Relaxed structures: In2GaAlO6

One point defect at a time was put into In2GaAlO6: O vacancy (site 2 of 2); In-on-Al antisite. The perfect cell has 40 atoms. Its lattice was held, and the atoms relaxed.

A neutral O vacancy (site 2 of 2) in In2GaAlO6 (R3), 40-atom cell, relaxed in PBEsol (VASP):
39
Lattice="-5.2093 3.0076 -4.53 0 6.0152 4.53 5.2093 3.0076 -4.53" pbc="T T T"
Al 0.007 6.002 -6.992
O 0.917 4.814 -5.781
O -1.515 5.822 -5.773
O 0.608 7.459 -5.809
Ga 0.059 9.045 -4.867
Ga -2.55 4.499 -4.833
Ga 2.535 4.542 -4.806
In -0.171 6.309 -3.863
O -3.584 3.265 -3.472
O 1.614 3.258 -3.469
O 4.175 4.241 -3.468
O -1.032 4.291 -3.479
O 2.002 5.979 -3.45
O 1.575 8.781 -3.453
O -3.185 6.013 -3.433
O -0.584 10.42 -3.446
Al 0.007 3.035 -2.53
Al 2.618 7.49 -2.514
Al -2.715 7.486 -2.4
In -2.584 4.482 -1.859
In 2.597 4.5 -1.864
In 0.046 9.025 -1.818
O -1.974 8.872 -1.262
O 0.963 1.797 -1.224
O -1.502 2.787 -1.237
O 0.58 4.404 -1.224
O -1.709 6.296 -1.19
O 3.542 6.267 -1.188
O 1.102 7.301 -1.209
O -4.129 7.381 -1.183
O 3.169 8.916 -1.23
Ga 0.005 5.988 -0.274
In 0.004 2.963 0.453
In -2.582 7.522 0.532
In 2.612 7.517 0.47
O -0.958 4.751 1.098
O 1.607 5.765 1.098
O -0.557 7.483 1.08
In -0.03 6.06 2.714

A neutral In-on-Al antisite in In2GaAlO6 (R3), 40-atom cell, relaxed in PBEsol (VASP):
{"group": "R3", "cell": {"a": 10.419, "c": 13.59}, "sites": [["Al", "9b", 0.167, 0.3342, 0.482], ["Ga", "3a", 0, 0, 0.6464], ["Ga", "9b", 0.0006, 0.5014, 0.6453], ["In", "3a", 0, 0, 0.1445], ["In", "3a", 0, 0, 0.3699], ["In", "3a", 0, 0, 0.8644], ["In", "9b", 0.0066, 0.5022, 0.3659], ["In", "9b", 0.1693, 0.8291, 0.1987], ["O", "9b", 0, 0.8084, 0.4135], ["O", "9b", 0.0258, 0.3553, 0.0835], ["O", "9b", 0.0305, 0.8406, 0.0758], ["O", "9b", 0.0321, 0.6771, 0.5744], ["O", "9b", 0.0348, 0.1768, 0.5769], ["O", "9b", 0.1479, 0.4688, 0.5788], ["O", "9b", 0.1618, 0.0152, 0.2515], ["O", "9b", 0.1632, 0.1346, 0.7454]]}
